Relaxed structures: HfSe2

In HfSe2, a fraction x of the Hf atoms was replaced by Ti. Every composition used one cell of 12 atoms with 4 of these sites, and the atoms and the lattice relaxed.

Hf3TiSe8 (P1), relaxed in HSE06 (VASP):
12
Lattice="6.5816 0.018 0.0086 0.0173 6.2868 0.0193 0.0084 0.0196 6.3671" pbc="T T T"
Se 4.952 0.44 1.52
Se 1.631 5.919 1.524
Se 0.765 2.593 2.36
Se 4.031 3.734 2.455
Hf 2.916 1.399 3.143
Hf 6.218 4.917 3.152
Se 5.007 0.445 4.751
Se 1.657 5.922 4.768
Se 2.488 2.602 5.612
Se 5.836 3.649 5.622
Ti 0.439 1.429 6.322
Hf 3.717 4.925 6.343

Hf3TiSe8 (P1), relaxed in PBEsol (VASP):
12
Lattice="6.5506 0.0184 0.0113 0.0178 6.2387 0.0163 0.0111 0.0165 6.3123" pbc="T T T"
Se 4.925 0.474 1.51
Se 1.616 5.832 1.506
Se 0.746 2.572 2.353
Se 3.996 3.7 2.445
Hf 2.885 1.367 3.107
Hf 6.171 4.887 3.118
Se 4.991 0.482 4.714
Se 1.654 5.83 4.723
Se 2.5 2.588 5.57
Se 5.832 3.623 5.589
Ti 0.458 1.412 6.249
Hf 3.719 4.898 6.277

Hf3TiSe8 (P1), relaxed in r2SCAN (VASP):
12
Lattice="6.605 0.0172 0.0082 0.0165 6.3121 0.0157 0.008 0.0159 6.3966" pbc="T T T"
Se 4.961 0.442 1.529
Se 1.631 5.935 1.528
Se 0.772 2.615 2.383
Se 4.055 3.731 2.458
Hf 2.919 1.4 3.155
Hf 6.233 4.936 3.168
Se 5.016 0.443 4.769
Se 1.672 5.93 4.777
Se 2.501 2.622 5.633
Se 5.851 3.66 5.644
Ti 0.447 1.437 6.346
Hf 3.731 4.942 6.376

HfTiSe4 (Pc), relaxed in HSE06 (VASP):
{"group": "Pc", "cell": {"a": 6.304, "b": 6.243, "c": 6.505, "beta": 90.54}, "sites": [["Hf", "2a", 0.5083, 0.2213, 0.4427], ["Se", "2a", 0.1181, 0.421, 0.3743], ["Se", "2a", 0.2505, 0.0647, 0.7555], ["Se", "2a", 0.6261, 0.4057, 0.1089], ["Se", "2a", 0.7674, 0.0632, 0.7512], ["Ti", "2a", 0.007, 0.2221, 0.0673]]}

HfTiSe4 (Pc), relaxed in PBEsol (VASP):
{"group": "Pc", "cell": {"a": 6.249, "b": 6.199, "c": 6.474, "beta": 90.79}, "sites": [["Hf", "2a", 0.5094, 0.2193, 0.4398], ["Se", "2a", 0.1161, 0.4223, 0.3785], ["Se", "2a", 0.2501, 0.0719, 0.7548], ["Se", "2a", 0.6239, 0.4062, 0.1063], ["Se", "2a", 0.7674, 0.0688, 0.7508], ["Ti", "2a", 0.0104, 0.2218, 0.0697]]}

HfTiSe4 (Pc), relaxed in r2SCAN (VASP):
{"group": "Pc", "cell": {"a": 6.336, "b": 6.278, "c": 6.537, "beta": 90.59}, "sites": [["Hf", "2a", 0.5079, 0.2211, 0.4413], ["Se", "2a", 0.1188, 0.4218, 0.3749], ["Se", "2a", 0.252, 0.066, 0.7551], ["Se", "2a", 0.6251, 0.4088, 0.1104], ["Se", "2a", 0.7663, 0.0638, 0.7502], ["Ti", "2a", 0.0073, 0.2224, 0.0682]]}

HfTi3Se8 (P1), relaxed in HSE06 (VASP):
12
Lattice="6.4382 0.0102 -0.0157 0.0099 6.1957 0.0208 -0.0153 0.0211 6.2248" pbc="T T T"
Se 4.814 0.439 1.519
Se 1.558 5.829 1.541
Se 0.793 2.604 2.332
Se 3.994 3.629 2.416
Ti 2.777 1.397 3.067
Ti 6.018 4.847 3.06
Se 4.869 0.435 4.576
Se 1.578 5.835 4.602
Se 2.452 2.511 5.454
Se 5.731 3.629 5.456
Ti 0.388 1.393 6.169
Hf 3.602 4.844 6.183

HfTi3Se8 (P1), relaxed in PBEsol (VASP):
12
Lattice="6.409 0.0124 -0.0282 0.0119 6.1616 0.0157 -0.0275 0.0161 6.162" pbc="T T T"
Se 4.794 0.479 1.498
Se 1.554 5.751 1.518
Se 0.76 2.595 2.323
Se 3.946 3.595 2.391
Ti 2.744 1.377 3.013
Ti 5.965 4.815 2.99
Se 4.84 0.467 4.523
Se 1.557 5.761 4.548
Se 2.455 2.503 5.404
Se 5.716 3.609 5.402
Ti 0.397 1.385 6.093
Hf 3.592 4.827 6.098

HfTi3Se8 (P1), relaxed in r2SCAN (VASP):
12
Lattice="6.4734 0.0107 -0.0201 0.0102 6.2363 0.0149 -0.0195 0.0152 6.2654" pbc="T T T"
Se 4.838 0.448 1.524
Se 1.564 5.854 1.536
Se 0.795 2.626 2.351
Se 4.015 3.641 2.416
Ti 2.784 1.402 3.08
Ti 6.041 4.873 3.071
Se 4.889 0.432 4.611
Se 1.597 5.856 4.624
Se 2.462 2.545 5.487
Se 5.749 3.641 5.49
Ti 0.4 1.403 6.202
Hf 3.624 4.874 6.225

TiSe2 (Pca21), relaxed in HSE06 (VASP):
{"group": "Pca2_1", "cell": {"a": 6.362, "b": 6.155, "c": 6.151}, "sites": [["Se", "4a", 0.1185, 0.4145, 0.3781], ["Se", "4a", 0.2462, 0.9357, 0.2415], ["Ti", "4a", 0.066, 0.2223, 0.9916]]}

TiSe2 (Pca21), relaxed in PBEsol (VASP):
{"group": "Pca2_1", "cell": {"a": 6.328, "b": 6.134, "c": 6.077}, "sites": [["Se", "4a", 0.1142, 0.4163, 0.3803], ["Se", "4a", 0.2474, 0.929, 0.2421], ["Ti", "4a", 0.0693, 0.2224, 0.9889]]}

TiSe2 (Pca21), relaxed in r2SCAN (VASP):
{"group": "Pca2_1", "cell": {"a": 6.401, "b": 6.202, "c": 6.192}, "sites": [["Se", "4a", 0.1185, 0.4164, 0.3783], ["Se", "4a", 0.2459, 0.9342, 0.2415], ["Ti", "4a", 0.0674, 0.2225, 0.9915]]}
